Relaxed structures from a DFT study of La on B's site in BAs (F-43m)

They can include metastable forms and reference structures, such as a clean host or a free molecule. Learned potentials proposed many of the starting structures, and made any amorphous part.

A periodic cell (As27B26La, charge -1, net moment 1 μB), relaxed in HSE06:
54
Lattice="-7.1767 0 7.1767 0 7.1767 7.1767 -7.1767 7.1767 0" pbc="T T T"
La -6.509 6.508 0.277
B -2.465 0.08 2.448
B -0.077 2.473 2.447
As -3.612 3.613 3.565
As -6.025 6.025 3.555
As -8.407 8.412 3.583
B -4.739 0.074 4.776
B -2.426 2.428 4.801
B -0.073 4.747 4.779
B -9.555 4.79 4.769
B -4.817 4.817 4.754
B -7.207 7.209 4.773
B -4.79 9.559 4.769
As -6.009 3.615 5.95
As -8.385 6.002 5.96
As -3.615 6.009 5.95
As -10.785 8.408 5.991
As -6 8.387 5.96
As -8.405 10.79 5.992
B -4.766 2.488 7.16
B -7.192 4.809 7.171
B -2.483 4.767 7.159
B -9.572 7.207 7.169
B -4.806 7.194 7.171
B -7.207 9.571 7.168
As -8.396 3.602 8.345
As -10.751 6.004 8.33
As -3.598 8.398 8.345
As -10.795 10.797 8.347
As -6.005 10.75 8.328
As -5.997 5.999 8.364
As -8.381 8.383 8.365
As -12.998 8.748 8.581
As -8.738 13 8.579
B -9.584 4.803 9.56
B -4.809 4.812 9.575
B -11.943 7.237 9.582
B -7.186 7.187 9.581
B -9.585 9.586 9.554
B -4.801 9.586 9.558
B -7.237 11.941 9.582
As -8.387 5.99 10.764
As -10.746 8.368 10.763
As -5.988 8.387 10.764
As -8.366 10.745 10.764
As -13.221 10.768 10.759
As -10.76 13.222 10.756
B -9.566 7.205 11.963
B -7.204 9.562 11.965
As -12.599 12.605 12.537
As -8.307 8.299 13.148
As -10.668 10.671 13.127
B -9.504 9.507 14.327
B -11.817 11.819 14.321

A periodic cell (As27B26La, charge +2), relaxed in DD-RSH-CAM:
54
Lattice="-7.1767 0 7.1767 0 7.1767 7.1767 -7.1767 7.1767 0" pbc="T T T"
La -7.176 7.194 0.914
As -3.587 3.591 3.513
As -6.007 6.011 3.543
As -8.345 8.348 3.546
B -2.385 2.392 4.699
B -4.79 4.79 4.697
B -7.175 7.179 4.774
As -5.994 3.632 5.901
As -3.636 5.998 5.896
As -10.717 8.36 5.898
As -8.357 10.727 5.902
As -8.371 5.982 5.952
As -5.979 8.376 5.952
B -4.729 2.444 6.96
B -2.447 4.738 6.959
B -7.165 4.796 7.147
B -9.558 7.187 7.147
B -4.793 7.17 7.147
B -7.186 9.562 7.147
As -8.361 3.595 8.313
As -10.76 5.992 8.315
As -5.986 5.991 8.343
As -8.365 8.367 8.343
As -3.59 8.365 8.314
As -5.988 10.763 8.313
As -10.765 10.767 8.466
As -12.58 8.954 8.67
As -8.949 12.579 8.67
B -9.564 4.789 9.524
B -7.175 7.179 9.544
B -4.786 9.568 9.524
B -7.145 2.479 9.575
B -4.832 4.836 9.606
B -2.467 7.149 9.573
B -11.885 7.208 9.57
B -9.519 9.522 9.606
B -7.206 11.882 9.571
As -8.375 5.979 10.717
As -5.975 8.378 10.717
As -10.715 8.362 10.814
As -8.356 10.713 10.817
As -13.171 10.823 10.819
As -10.815 13.172 10.816
B -7.197 4.816 11.943
B -9.55 7.155 11.932
B -4.803 7.202 11.935
B -7.153 9.544 11.94
B -11.951 9.581 11.966
B -9.575 11.954 11.966
As -8.389 8.379 13.049
As -13.141 13.158 13.057
As -10.763 10.767 13.164
B -9.551 9.554 14.298
B -11.975 11.98 14.299

A periodic cell (As27B26La, charge +1, net moment 1 μB), relaxed in DD-RSH-CAM:
54
Lattice="-7.1767 0 7.1767 0 7.1767 7.1767 -7.1767 7.1767 0" pbc="T T T"
La -7.187 7.187 0.883
As -3.587 3.591 3.523
As -5.991 5.994 3.563
As -8.36 8.365 3.567
B -2.395 2.401 4.728
B -4.78 4.782 4.726
B -7.175 7.178 4.778
As -5.997 3.603 5.904
As -3.604 6 5.902
As -10.748 8.358 5.903
As -8.354 10.756 5.906
As -8.376 5.978 5.954
As -5.975 8.38 5.954
B -4.758 2.42 6.992
B -2.418 4.763 6.992
B -7.162 4.789 7.142
B -9.566 7.192 7.142
B -4.784 7.167 7.142
B -7.188 9.57 7.142
As -8.363 3.59 8.313
As -10.764 5.99 8.315
As -5.98 5.984 8.34
As -8.37 8.374 8.34
As -3.586 8.367 8.315
As -5.986 10.768 8.313
As -10.764 10.767 8.361
As -12.586 8.948 8.745
As -8.941 12.587 8.744
B -9.565 4.788 9.525
B -7.175 7.179 9.534
B -4.785 9.569 9.525
B -7.172 2.471 9.595
B -4.807 4.811 9.57
B -11.891 7.18 9.59
B -2.461 7.177 9.594
B -9.543 9.547 9.569
B -7.177 11.889 9.591
As -8.373 5.981 10.717
As -5.977 8.376 10.717
As -10.711 8.364 10.792
As -8.358 10.712 10.795
As -13.169 10.825 10.797
As -10.817 13.171 10.795
B -7.181 4.811 11.933
B -9.553 7.171 11.923
B -4.8 7.186 11.927
B -7.168 9.55 11.929
B -11.953 9.579 11.953
B -9.574 11.955 11.953
As -8.388 8.38 13.043
As -10.763 10.767 13.147
As -13.143 13.157 13.054
B -9.555 9.558 14.29
B -11.97 11.975 14.291

A periodic cell (As27B26La), relaxed in DD-RSH-CAM:
54
Lattice="-7.1767 0 7.1767 0 7.1767 7.1767 -7.1767 7.1767 0" pbc="T T T"
La -7.194 7.201 0.891
As -3.587 3.59 3.532
As -5.984 5.986 3.57
As -8.368 8.374 3.578
B -2.399 2.405 4.747
B -4.778 4.778 4.742
B -7.175 7.178 4.779
As -6.003 3.588 5.907
As -3.587 6.003 5.905
As -10.765 8.355 5.909
As -5.97 8.383 5.95
As -8.348 10.771 5.91
As -8.38 5.974 5.95
B -4.775 2.409 7.011
B -2.403 4.775 7.01
B -7.166 4.783 7.14
B -9.572 7.187 7.141
B -4.778 7.169 7.14
B -7.184 9.574 7.14
As -8.364 3.583 8.316
As -10.77 5.987 8.318
As -5.976 5.981 8.331
As -8.373 8.376 8.331
As -3.579 8.367 8.318
As -10.764 10.768 8.278
As -5.984 10.772 8.316
As -12.552 8.981 8.827
As -8.974 12.555 8.824
B -9.565 4.787 9.526
B -4.792 4.796 9.538
B -7.175 7.178 9.524
B -9.559 9.562 9.536
B -4.784 9.569 9.525
B -7.188 2.464 9.607
B -11.901 7.163 9.598
B -2.452 7.193 9.606
B -7.16 11.898 9.599
As -8.368 5.983 10.715
As -5.98 8.372 10.715
As -10.709 8.363 10.771
As -8.358 10.709 10.771
As -13.167 10.829 10.778
As -10.821 13.17 10.777
B -7.168 4.806 11.93
B -9.557 7.183 11.917
B -4.798 7.173 11.925
B -11.951 9.579 11.943
B -7.18 9.556 11.922
B -9.573 11.953 11.943
As -8.387 8.381 13.036
As -10.761 10.766 13.138
As -13.145 13.159 13.058
B -9.557 9.56 14.285
B -11.966 11.97 14.287

A periodic cell (As27B26La, charge -2), relaxed in DD-RSH-CAM:
54
Lattice="-7.1767 0 7.1767 0 7.1767 7.1767 -7.1767 7.1767 0" pbc="T T T"
La -6.464 6.484 0.203
B -2.471 0.086 2.457
B -0.085 2.479 2.459
As -6.031 6.031 3.546
As -3.615 3.615 3.562
As -8.422 8.425 3.591
B -4.726 0.078 4.794
B -2.438 2.436 4.822
B -0.08 4.737 4.805
B -9.548 4.786 4.766
B -4.823 4.822 4.752
B -7.212 7.214 4.773
B -4.787 9.552 4.768
As -6.012 3.617 5.953
As -8.388 6.008 5.962
As -3.617 6.01 5.953
As -10.794 8.408 6.004
As -6.008 8.39 5.962
As -8.408 10.795 6.003
B -4.78 2.484 7.178
B -7.198 4.813 7.175
B -2.483 4.776 7.177
B -9.572 7.215 7.181
B -4.811 7.199 7.175
B -7.217 9.571 7.179
As -8.401 3.603 8.35
As -10.754 6.011 8.319
As -3.6 8.404 8.348
As -6.015 10.756 8.313
As -5.999 6 8.367
As -8.376 8.379 8.366
As -10.798 10.797 8.351
As -13.05 8.717 8.567
As -8.704 13.052 8.555
B -9.591 4.809 9.559
B -4.809 4.809 9.579
B -11.952 7.238 9.58
B -7.186 7.185 9.596
B -9.582 9.583 9.554
B -4.809 9.596 9.553
B -7.24 11.953 9.577
As -8.383 5.983 10.77
As -10.75 8.362 10.754
As -5.981 8.383 10.766
As -8.359 10.75 10.751
As -13.226 10.767 10.762
As -10.757 13.222 10.754
B -9.569 7.202 11.959
B -7.201 9.565 11.959
As -12.556 12.566 12.51
As -8.299 8.293 13.138
As -10.651 10.656 13.117
B -9.492 9.497 14.33
B -11.786 11.794 14.326

A periodic cell (As27B26La, charge -1, net moment 1 μB), relaxed in DD-RSH-CAM:
54
Lattice="-7.1767 0 7.1767 0 7.1767 7.1767 -7.1767 7.1767 0" pbc="T T T"
La -6.523 6.519 0.299
B -2.465 0.081 2.449
B -0.077 2.473 2.447
As -3.61 3.611 3.563
As -6.024 6.025 3.556
As -8.406 8.412 3.579
B -4.744 0.075 4.777
B -2.425 2.427 4.8
B -9.555 4.794 4.77
B -4.816 4.816 4.753
B -0.073 4.751 4.78
B -7.207 7.21 4.773
B -4.793 9.558 4.77
As -6.01 3.615 5.948
As -3.615 6.009 5.948
As -8.384 6.002 5.961
As -10.785 8.408 5.989
As -6 8.385 5.96
As -8.403 10.789 5.99
B -4.766 2.487 7.155
B -7.192 4.809 7.171
B -2.481 4.767 7.154
B -9.572 7.207 7.168
B -4.806 7.193 7.171
B -7.207 9.571 7.168
As -8.395 3.601 8.345
As -10.75 6.004 8.33
As -3.597 8.397 8.345
As -6.005 10.748 8.328
As -10.795 10.797 8.341
As -5.997 5.998 8.362
As -8.38 8.382 8.364
As -12.99 8.75 8.586
As -8.739 12.992 8.583
B -9.583 4.802 9.559
B -4.808 4.811 9.572
B -11.938 7.234 9.586
B -7.186 7.187 9.58
B -9.585 9.586 9.552
B -4.8 9.585 9.557
B -7.234 11.936 9.587
As -8.387 5.991 10.762
As -10.744 8.371 10.765
As -5.989 8.388 10.761
As -8.369 10.743 10.765
As -13.219 10.771 10.758
As -10.763 13.22 10.755
B -9.566 7.204 11.963
B -7.203 9.563 11.965
As -12.605 12.611 12.543
As -8.308 8.3 13.147
As -10.669 10.672 13.121
B -9.506 9.509 14.328
B -11.817 11.818 14.323
